Relaxed structures: ScGeBiTe4

Biaxial strain was applied to a sheet of ScGeBiTe4 in its plane. Positive strain is tensile. Only the atoms relaxed in the strained cells.

A sheet of ScGeBiTe4, relaxed in HSE06 (VASP):
7
Lattice="2.1255 -3.6815 0 2.1255 3.6815 0 0 0 23.8175" pbc="T T F"
Te 0 0 6.611
Bi 2.126 1.227 8.363
Te 2.126 -1.227 10.498
Ge 0 0 12.148
Te 2.126 1.227 13.901
Sc 2.126 -1.227 15.79
Te 0 0 17.238

A sheet of ScGeBiTe4, +0.5% biaxial strain in its plane, relaxed in HSE06 (VASP):
7
Lattice="2.1363 -3.7003 0 2.1363 3.7003 0 0 0 23.8175" pbc="T T F"
Te 0 0 6.637
Bi 2.136 1.233 8.378
Te 2.136 -1.233 10.504
Ge 0 0 12.147
Te 2.136 1.233 13.894
Sc 2.136 -1.233 15.777
Te 0 0 17.213

A sheet of ScGeBiTe4, +0.5% biaxial strain in its plane, relaxed in PBEsol (VASP):
7
Lattice="2.1134 -3.6605 0 2.1134 3.6605 0 0 0 23.8175" pbc="T T F"
Te 0 0 6.638
Bi 2.113 1.22 8.408
Te 2.113 -1.22 10.529
Ge 0 0 12.153
Te 2.113 1.22 13.892
Sc 2.113 -1.22 15.744
Te 0 0 17.187

A sheet of ScGeBiTe4, +0.5% biaxial strain in its plane, relaxed in r2SCAN (VASP):
7
Lattice="2.1447 -3.7148 0 2.1447 3.7148 0 0 0 23.8175" pbc="T T F"
Te 0 0 6.603
Bi 2.145 1.238 8.358
Te 2.145 -1.238 10.502
Ge 0 0 12.147
Te 2.145 1.238 13.909
Sc 2.145 -1.238 15.798
Te 0 0 17.234

A sheet of ScGeBiTe4, +1% biaxial strain in its plane, relaxed in HSE06 (VASP):
7
Lattice="2.147 -3.7187 0 2.147 3.7187 0 0 0 23.8175" pbc="T T F"
Te 0 0 6.663
Bi 2.147 1.24 8.394
Te 2.147 -1.24 10.51
Ge 0 0 12.146
Te 2.147 1.24 13.887
Sc 2.147 -1.24 15.764
Te 0 0 17.186

A sheet of ScGeBiTe4, +1% biaxial strain in its plane, relaxed in PBEsol (VASP):
7
Lattice="2.1239 -3.6788 0 2.1239 3.6788 0 0 0 23.8175" pbc="T T F"
Te 0 0 6.665
Bi 2.124 1.226 8.425
Te 2.124 -1.226 10.536
Ge 0 0 12.151
Te 2.124 1.226 13.885
Sc 2.124 -1.226 15.729
Te 0 0 17.159

A sheet of ScGeBiTe4, +1% biaxial strain in its plane, relaxed in r2SCAN (VASP):
7
Lattice="2.1554 -3.7332 0 2.1554 3.7332 0 0 0 23.8175" pbc="T T F"
Te 0 0 6.629
Bi 2.155 1.244 8.375
Te 2.155 -1.244 10.509
Ge 0 0 12.145
Te 2.155 1.244 13.902
Sc 2.155 -1.244 15.784
Te 0 0 17.207

A sheet of ScGeBiTe4, +1.5% biaxial strain in its plane, relaxed in HSE06 (VASP):
7
Lattice="2.1576 -3.7371 0 2.1576 3.7371 0 0 0 23.8175" pbc="T T F"
Te 0 0 6.688
Bi 2.158 1.246 8.409
Te 2.158 -1.246 10.517
Ge 0 0 12.145
Te 2.158 1.246 13.882
Sc 2.158 -1.246 15.75
Te 0 0 17.159

A sheet of ScGeBiTe4, +1.5% biaxial strain in its plane, relaxed in PBEsol (VASP):
7
Lattice="2.1344 -3.697 0 2.1344 3.697 0 0 0 23.8175" pbc="T T F"
Te 0 0 6.693
Bi 2.134 1.232 8.442
Te 2.134 -1.232 10.543
Ge 0 0 12.15
Te 2.134 1.232 13.878
Sc 2.134 -1.232 15.714
Te 0 0 17.131

A sheet of ScGeBiTe4, +1.5% biaxial strain in its plane, relaxed in r2SCAN (VASP):
7
Lattice="2.1661 -3.7517 0 2.1661 3.7517 0 0 0 23.8175" pbc="T T F"
Te 0 0 6.655
Bi 2.166 1.251 8.39
Te 2.166 -1.251 10.515
Ge 0 0 12.144
Te 2.166 1.251 13.896
Sc 2.166 -1.251 15.77
Te 0 0 17.18
